Relaxed structures: In2Al2P3Sb

Biaxial strain was applied to In2Al2P3Sb in the (11-20) plane. Positive strain is tensile. Indices refer to the conventional cell of the ordered crystal (R3m). The atoms and the rest of the lattice relaxed, so that the only stress is the imposed one.

In2Al2P3Sb (R3m), relaxed in HSE06 (our DFT code):
{"group": "R3m", "cell": {"a": 4.143, "c": 40.578}, "sites": [["Al", "3a", 0, 0, 0.4997], ["Al", "3a", 0, 0, 0.7579], ["In", "3a", 0, 0, 0.246], ["In", "3a", 0, 0, 0.997], ["P", "3a", 0, 0, 0.3088], ["P", "3a", 0, 0, 0.5579], ["P", "3a", 0, 0, 0.8164], ["Sb", "3a", 0, 0, 0.0663]]}

In2Al2P3Sb (R3m), relaxed in r2SCAN+SOC (our DFT code):
{"group": "R3m", "cell": {"a": 4.147, "c": 40.608}, "sites": [["Al", "3a", 0, 0, 0.2421], ["Al", "3a", 0, 0, 0.5002], ["In", "3a", 0, 0, 0.0029], ["In", "3a", 0, 0, 0.754], ["P", "3a", 0, 0, 0.1837], ["P", "3a", 0, 0, 0.4421], ["P", "3a", 0, 0, 0.6912], ["Sb", "3a", 0, 0, 0.9337]]}

In2Al2P3Sb (R3m), relaxed in HISS (our DFT code):
{"group": "R3m", "cell": {"a": 4.122, "c": 40.383}, "sites": [["Al", "3a", 0, 0, 0.2422], ["Al", "3a", 0, 0, 0.5001], ["In", "3a", 0, 0, 0.0031], ["In", "3a", 0, 0, 0.7539], ["P", "3a", 0, 0, 0.1837], ["P", "3a", 0, 0, 0.4419], ["P", "3a", 0, 0, 0.6912], ["Sb", "3a", 0, 0, 0.9339]]}

In2Al2P3Sb (R3m), -1% biaxial strain in the (11-20) plane, relaxed in HSE06 (our DFT code):
{"group": "Cm", "cell": {"a": 7.105, "b": 4.171, "c": 13.598, "beta": 100.03}, "sites": [["Al", "2a", 0.0002, 0.5, 0.5012], ["Al", "2a", 0.2425, 0, 0.7266], ["In", "2a", 0.0048, 0, 0.0092], ["In", "2a", 0.2558, 0.5, 0.2625], ["P", "2a", 0.1823, 0, 0.5504], ["P", "2a", 0.1908, 0.5, 0.0733], ["P", "2a", 0.4416, 0, 0.326], ["Sb", "2a", 0.4319, 0.5, 0.8009]]}

In2Al2P3Sb (R3m), -1% biaxial strain in the (11-20) plane, relaxed in PBEsol (our DFT code):
{"group": "Cm", "cell": {"a": 7.086, "b": 4.162, "c": 13.553, "beta": 100.04}, "sites": [["Al", "2a", 0.0003, 0.5, 0.5014], ["Al", "2a", 0.2424, 0, 0.7264], ["In", "2a", 0.0052, 0, 0.0096], ["In", "2a", 0.256, 0.5, 0.2625], ["P", "2a", 0.1818, 0, 0.5497], ["P", "2a", 0.1909, 0.5, 0.0733], ["P", "2a", 0.4416, 0, 0.3258], ["Sb", "2a", 0.4318, 0.5, 0.8013]]}

In2Al2P3Sb (R3m), -1% biaxial strain in the (11-20) plane, relaxed in r2SCAN (our DFT code):
{"group": "Cm", "cell": {"a": 7.112, "b": 4.175, "c": 13.611, "beta": 100.03}, "sites": [["Al", "2a", 0.0002, 0.5, 0.5011], ["Al", "2a", 0.2424, 0, 0.7266], ["In", "2a", 0.0048, 0, 0.0092], ["In", "2a", 0.2559, 0.5, 0.2624], ["P", "2a", 0.1823, 0, 0.5504], ["P", "2a", 0.1909, 0.5, 0.0733], ["P", "2a", 0.4417, 0, 0.3262], ["Sb", "2a", 0.4318, 0.5, 0.8008]]}

In2Al2P3Sb (R3m), -1% biaxial strain in the (11-20) plane, relaxed in r2SCAN+SOC (our DFT code):
{"group": "Cm", "cell": {"a": 7.11, "b": 4.175, "c": 13.609, "beta": 100.03}, "sites": [["Al", "2a", 0.0002, 0.5, 0.5011], ["Al", "2a", 0.2424, 0, 0.7266], ["In", "2a", 0.0048, 0, 0.0092], ["In", "2a", 0.2559, 0.5, 0.2624], ["P", "2a", 0.1823, 0, 0.5504], ["P", "2a", 0.1909, 0.5, 0.0733], ["P", "2a", 0.4417, 0, 0.3261], ["Sb", "2a", 0.4318, 0.5, 0.8009]]}

In2Al2P3Sb (R3m), +1% biaxial strain in the (11-20) plane, relaxed in HSE06 (our DFT code):
{"group": "Cm", "cell": {"a": 7.248, "b": 4.118, "c": 13.873, "beta": 100.03}, "sites": [["Al", "2a", 0.0003, 0.5, 0.5004], ["Al", "2a", 0.2415, 0, 0.7262], ["In", "2a", 0.0015, 0, 0.0086], ["In", "2a", 0.2526, 0.5, 0.2618], ["P", "2a", 0.1847, 0, 0.5514], ["P", "2a", 0.1917, 0.5, 0.0739], ["P", "2a", 0.4427, 0, 0.3266], ["Sb", "2a", 0.435, 0.5, 0.8012]]}

In2Al2P3Sb (R3m), +1% biaxial strain in the (11-20) plane, relaxed in PBEsol (our DFT code):
{"group": "Cm", "cell": {"a": 7.229, "b": 4.105, "c": 13.827, "beta": 100.04}, "sites": [["Al", "2a", 0.0004, 0.5, 0.5005], ["Al", "2a", 0.2416, 0, 0.7261], ["In", "2a", 0.0014, 0, 0.0089], ["In", "2a", 0.2524, 0.5, 0.2617], ["P", "2a", 0.1847, 0, 0.5508], ["P", "2a", 0.1916, 0.5, 0.074], ["P", "2a", 0.4426, 0, 0.3264], ["Sb", "2a", 0.4354, 0.5, 0.8017]]}

In2Al2P3Sb (R3m), +1% biaxial strain in the (11-20) plane, relaxed in r2SCAN (our DFT code):
{"group": "Cm", "cell": {"a": 7.256, "b": 4.122, "c": 13.886, "beta": 100.03}, "sites": [["Al", "2a", 0.2584, 0.5, 0.2739], ["Al", "2a", 0.4996, 0, 0.4997], ["In", "2a", 0.2475, 0, 0.7383], ["In", "2a", 0.4986, 0.5, 0.9915], ["P", "2a", 0.0573, 0.5, 0.6732], ["P", "2a", 0.3083, 0, 0.926], ["P", "2a", 0.3153, 0.5, 0.4486], ["Sb", "2a", 0.0649, 0, 0.1989]]}

In2Al2P3Sb (R3m), +1% biaxial strain in the (11-20) plane, relaxed in r2SCAN+SOC (our DFT code):
{"group": "Cm", "cell": {"a": 7.254, "b": 4.121, "c": 13.884, "beta": 100.03}, "sites": [["Al", "2a", 0.0003, 0.5, 0.5003], ["Al", "2a", 0.2416, 0, 0.7262], ["In", "2a", 0.0014, 0, 0.0086], ["In", "2a", 0.2525, 0.5, 0.2617], ["P", "2a", 0.1847, 0, 0.5514], ["P", "2a", 0.1917, 0.5, 0.074], ["P", "2a", 0.4427, 0, 0.3268], ["Sb", "2a", 0.4351, 0.5, 0.8011]]}

In2Al2P3Sb (R3m), +2% biaxial strain in the (11-20) plane, relaxed in HSE06 (our DFT code):
{"group": "Cm", "cell": {"a": 7.32, "b": 4.095, "c": 14.01, "beta": 100.03}, "sites": [["Al", "2a", 0.2591, 0.5, 0.274], ["Al", "2a", 0.4995, 0, 0.5], ["In", "2a", 0.2485, 0, 0.7385], ["In", "2a", 0.4997, 0.5, 0.9916], ["P", "2a", 0.0567, 0.5, 0.6731], ["P", "2a", 0.3079, 0, 0.9258], ["P", "2a", 0.3145, 0.5, 0.4482], ["Sb", "2a", 0.064, 0, 0.1988]]}

In2Al2P3Sb (R3m), +2% biaxial strain in the (11-20) plane, relaxed in PBEsol (our DFT code):
{"group": "Cm", "cell": {"a": 7.301, "b": 4.081, "c": 13.963, "beta": 100.04}, "sites": [["Al", "2a", 0.2592, 0.5, 0.2741], ["Al", "2a", 0.4996, 0, 0.4999], ["In", "2a", 0.2488, 0, 0.7387], ["In", "2a", 0.4999, 0.5, 0.9914], ["P", "2a", 0.0568, 0.5, 0.6734], ["P", "2a", 0.3078, 0, 0.9257], ["P", "2a", 0.3143, 0.5, 0.4487], ["Sb", "2a", 0.0636, 0, 0.1982]]}

In2Al2P3Sb (R3m), +2% biaxial strain in the (11-20) plane, relaxed in r2SCAN (our DFT code):
{"group": "Cm", "cell": {"a": 7.327, "b": 4.099, "c": 14.024, "beta": 100.03}, "sites": [["Al", "2a", 0.0005, 0.5, 0.4999], ["Al", "2a", 0.241, 0, 0.7259], ["In", "2a", 0.0002, 0, 0.0083], ["In", "2a", 0.2513, 0.5, 0.2615], ["P", "2a", 0.1855, 0, 0.5518], ["P", "2a", 0.1921, 0.5, 0.0743], ["P", "2a", 0.4432, 0, 0.3271], ["Sb", "2a", 0.4361, 0.5, 0.8011]]}

In2Al2P3Sb (R3m), +2% biaxial strain in the (11-20) plane, relaxed in LDA (VASP):
{"group": "Cm", "cell": {"a": 7.255, "b": 4.055, "c": 13.874, "beta": 100.04}, "sites": [["Al", "2a", 0.2591, 0.5, 0.2739], ["Al", "2a", 0.4997, 0, 0.5002], ["In", "2a", 0.2489, 0, 0.739], ["In", "2a", 0.4998, 0.5, 0.9911], ["P", "2a", 0.0569, 0.5, 0.6739], ["P", "2a", 0.3079, 0, 0.9258], ["P", "2a", 0.3143, 0.5, 0.4487], ["Sb", "2a", 0.0633, 0, 0.1974]]}

In2Al2P3Sb (R3m), +2% biaxial strain in the (11-20) plane, relaxed in r2SCAN+SOC (our DFT code):
{"group": "Cm", "cell": {"a": 7.326, "b": 4.098, "c": 14.021, "beta": 100.03}, "sites": [["Al", "2a", 0.259, 0.5, 0.274], ["Al", "2a", 0.4995, 0, 0.5001], ["In", "2a", 0.2487, 0, 0.7386], ["In", "2a", 0.4998, 0.5, 0.9917], ["P", "2a", 0.0568, 0.5, 0.673], ["P", "2a", 0.3079, 0, 0.9257], ["P", "2a", 0.3145, 0.5, 0.4481], ["Sb", "2a", 0.0639, 0, 0.1988]]}

In2Al2P3Sb (R3m), +2% biaxial strain in the (11-20) plane, relaxed in HISS (our DFT code):
{"group": "Cm", "cell": {"a": 7.282, "b": 4.074, "c": 13.944, "beta": 100.03}, "sites": [["Al", "2a", 0.2591, 0.5, 0.2736], ["Al", "2a", 0.4997, 0, 0.5004], ["In", "2a", 0.2486, 0, 0.7389], ["In", "2a", 0.4996, 0.5, 0.9913], ["P", "2a", 0.0569, 0.5, 0.6738], ["P", "2a", 0.3079, 0, 0.9259], ["P", "2a", 0.3145, 0.5, 0.4481], ["Sb", "2a", 0.0639, 0, 0.1981]]}

In2Al2P3Sb (R3m), +2% biaxial strain in the (11-20) plane, other dimensions held, relaxed in HSE06 (our DFT code):
{"group": "Cm", "cell": {"a": 7.32, "b": 4.143, "c": 14.01, "beta": 100.03}, "sites": [["Al", "2a", 0.2586, 0.5, 0.2738], ["Al", "2a", 0.4996, 0, 0.5], ["In", "2a", 0.2475, 0, 0.7382], ["In", "2a", 0.4987, 0.5, 0.9913], ["P", "2a", 0.0572, 0.5, 0.6734], ["P", "2a", 0.3082, 0, 0.926], ["P", "2a", 0.3151, 0.5, 0.4482], ["Sb", "2a", 0.065, 0, 0.1991]]}

In2Al2P3Sb (R3m), +2% biaxial strain in the (11-20) plane, other dimensions held, relaxed in PBEsol (our DFT code):
{"group": "Cm", "cell": {"a": 7.301, "b": 4.133, "c": 13.963, "beta": 100.04}, "sites": [["Al", "2a", 0.2586, 0.5, 0.2738], ["Al", "2a", 0.4997, 0, 0.4999], ["In", "2a", 0.2476, 0, 0.7384], ["In", "2a", 0.4986, 0.5, 0.9911], ["P", "2a", 0.0573, 0.5, 0.6736], ["P", "2a", 0.3082, 0, 0.9259], ["P", "2a", 0.3152, 0.5, 0.4487], ["Sb", "2a", 0.0647, 0, 0.1986]]}

In2Al2P3Sb (R3m), +2% biaxial strain in the (11-20) plane, other dimensions held, relaxed in r2SCAN (our DFT code):
{"group": "Cm", "cell": {"a": 7.327, "b": 4.148, "c": 14.024, "beta": 100.03}, "sites": [["Al", "2a", 0.2585, 0.5, 0.2738], ["Al", "2a", 0.4996, 0, 0.5], ["In", "2a", 0.2476, 0, 0.7383], ["In", "2a", 0.4987, 0.5, 0.9914], ["P", "2a", 0.0572, 0.5, 0.6732], ["P", "2a", 0.3082, 0, 0.9259], ["P", "2a", 0.3152, 0.5, 0.4482], ["Sb", "2a", 0.0649, 0, 0.1992]]}

In2Al2P3Sb (R3m), +2% biaxial strain in the (11-20) plane, other dimensions held, relaxed in r2SCAN+SOC (our DFT code):
{"group": "Cm", "cell": {"a": 7.326, "b": 4.147, "c": 14.021, "beta": 100.03}, "sites": [["Al", "2a", 0.2586, 0.5, 0.2738], ["Al", "2a", 0.4996, 0, 0.5], ["In", "2a", 0.2476, 0, 0.7383], ["In", "2a", 0.4987, 0.5, 0.9914], ["P", "2a", 0.0572, 0.5, 0.6732], ["P", "2a", 0.3082, 0, 0.9259], ["P", "2a", 0.3152, 0.5, 0.4482], ["Sb", "2a", 0.0649, 0, 0.1992]]}
